Computed properties of PtCdSb3 (I4mm)

This crystal was modelled from PtZnSb3 (I4mm; itself made from Nb3Au2 by substitution) by replacing Zn by Cd.

Our DFT code relaxed the cell in PBE+D3(BJ), with our DFT code's soft PAW datasets, plane waves to 420 eV, Gaussian smearing of 0.1 eV.

Computing times, on virtual CPUs of a shared Intel Xeon (Granite Rapids) server
Method | k-points | One run
PBE+D3(BJ) (our DFT code) | 9×9×9 | 91 s on 1 CPU
r2SCAN+SOC (our DFT code) | 9×9×9 | 5.3 min on 2 CPUs
One run is the wall time to compute the 5-atom cell from scratch, at fixed geometry with those k-points, plus any analysis of its bands, orbitals and charges, which differs between methods.

The density of states is a broadened average over interpolated bands, and can be 20% or more from the value at the Fermi level itself.

{"space_group": "I4mm (No. 107)", "abc_angstrom": [3.72, 3.72, 16.496], "angles": [90, 90, 90], "sites": [["Cd", "2a", 0, 0, 0.7892], ["Sb", "2a", 0, 0, 0.0199], ["Sb", "2a", 0, 0, 0.6183], ["Sb", "2a", 0, 0, 0.3732], ["Pt", "2a", 0, 0, 0.1994]]}

Method | Formation energy (eV/atom) | Volume per atom (Å³) | Density of states at E_F (states/eV per atom)
PBE+D3(BJ) | 0.039 | 22.83 | 0.50

It has no band gap in PBE+D3(BJ). Local-orbital LDA in the program SIESTA has no result, as its relaxation didn't settle in 14 steps. Local-orbital optB88-vdW in the program CP2K has no result, as its relaxation didn't settle in 14 steps.

In PBE+D3(BJ) it is unstable against its elements.